Relaxed structures: MnFePtNi

Biaxial strain was applied to MnFePtNi in the (010) plane. Positive strain is tensile. Indices refer to the conventional cell of the ordered crystal (Pmmm). On the tetragonal axes of the simpler crystal in which Mn and Fe aren't told apart, (010) is of the type {100}. The atoms and the rest of the lattice relaxed, so that the only stress is the imposed one.

MnFePtNi (Pmmm), -1.5% biaxial strain in the (010) plane, spin-polarized, not the ground state, relaxed in PBEsol (VASP):
{"group": "Pmmm", "cell": {"a": 3.566, "b": 3.621, "c": 3.685}, "sites": [["Fe", "1a", 0, 0, 0], ["Mn", "1d", 0.5, 0, 0.5], ["Ni", "1f", 0.5, 0.5, 0], ["Pt", "1g", 0, 0.5, 0.5]]}

MnFePtNi (Pmmm), +1.5% biaxial strain in the (010) plane, spin-polarized, not the ground state, relaxed in PBEsol (VASP):
{"group": "Pmmm", "cell": {"a": 3.563, "b": 3.674, "c": 3.731}, "sites": [["Fe", "1a", 0, 0, 0], ["Mn", "1f", 0.5, 0.5, 0], ["Ni", "1g", 0, 0.5, 0.5], ["Pt", "1d", 0.5, 0, 0.5]]}

MnFePtNi (Pmmm), +3% biaxial strain in the (010) plane, spin-polarized, not the ground state, relaxed in PBEsol (VASP):
{"group": "Pmmm", "cell": {"a": 3.501, "b": 3.729, "c": 3.786}, "sites": [["Fe", "1a", 0, 0, 0], ["Mn", "1f", 0.5, 0.5, 0], ["Ni", "1g", 0, 0.5, 0.5], ["Pt", "1d", 0.5, 0, 0.5]]}

MnFePtNi (Pmmm), +3% biaxial strain in the (010) plane, other dimensions held, spin-polarized, not the ground state, relaxed in PBEsol (VASP):
{"group": "Pmmm", "cell": {"a": 3.624, "b": 3.729, "c": 3.786}, "sites": [["Fe", "1a", 0, 0, 0], ["Mn", "1f", 0.5, 0.5, 0], ["Ni", "1g", 0, 0.5, 0.5], ["Pt", "1d", 0.5, 0, 0.5]]}
